Computed properties of K2HgTe2 (C2/m)

The starting structure is a calculated one from the Alexandria database (agm005830427).

Method
HSE06: hybrid DFT (our DFT code), gave the structure
r2SCAN: meta-GGA DFT (our DFT code), relaxed for itself
MACE-MPA-0+D3(BJ): machine-learned potential, relaxed for itself

Computing times, on virtual CPUs of a shared AMD EPYC server
Method | k-points | One run
HSE06 (our DFT code) | 5×5×3 | 55 s on 2 CPUs
HSE06 (VASP) | 3×3×2 | not given
r2SCAN (our DFT code) | 5×5×3 | 37 s on 1 CPU
r2SCAN+D3(BJ)-ATM (our DFT code) | 5×5×3 | 20 s on 1 CPU
HISS (our DFT code) | 3×3×2 | 44 s on 1 CPU
MACE-MPA-0+D3(BJ) | n/a | under 1 s on 1 CPU
One run is the wall time to compute the 5-atom cell from scratch, at fixed geometry with those k-points, plus any analysis of its bands, orbitals and charges, which differs between methods. Semilocal runs correct the energies, forces and stresses of HSE06 (VASP) and HISS (our DFT code) for a coarse k-mesh, and a single run's time leaves them out.

Spin-orbit coupling is left out of the properties listed below, though the crystal holds Hg and Te.

Structure
The crystal is monoclinic (C2/m). Its primitive cell in POSCAR format:
K2HgTe2
1.0
3.6186 -3.5817 -0.0012
3.6186 3.5817 -0.0012
-2.9338 0 8.8867
K Te Hg
2 2 1
Direct
0.283 0.283 0.6849
0.717 0.717 0.3151
0.2101 0.2101 0.2837
0.7899 0.7899 0.7163
0 0 0

K has 5 Te at 3.59 to 3.67 Å.

Properties
Band gap (eV): HSE06 gives 2.28, r2SCAN gives 1.94
Formation energy (eV/atom): HSE06 gives −0.857, r2SCAN gives −0.876, MACE-MPA-0+D3(BJ) gives −0.691
Volume per atom (Å³): HSE06 gives 46.07, r2SCAN gives 44.04, MACE-MPA-0+D3(BJ) gives 41.97
Harmonic-mean electron mass (m_e): r2SCAN gives 0.320
Harmonic-mean hole mass (m_e): r2SCAN gives 1.29
Highest TO phonon at Γ (cm⁻¹): MACE-MPA-0+D3(BJ) gives 200

In HSE06 the gap is indirect; the valence edge is mainly Te p; the conduction edge is mainly Te p and Te s. r2SCAN+D3(BJ)-ATM in our DFT code disagrees on the harmonic-mean hole mass, giving 1.65 m_e. Local-orbital LDA in the program CP2K disagrees on the band gap, giving 1.31 eV.

Stability
At 0 K, PBEsol in our DFT code finds a vibration that is very soft or unstable.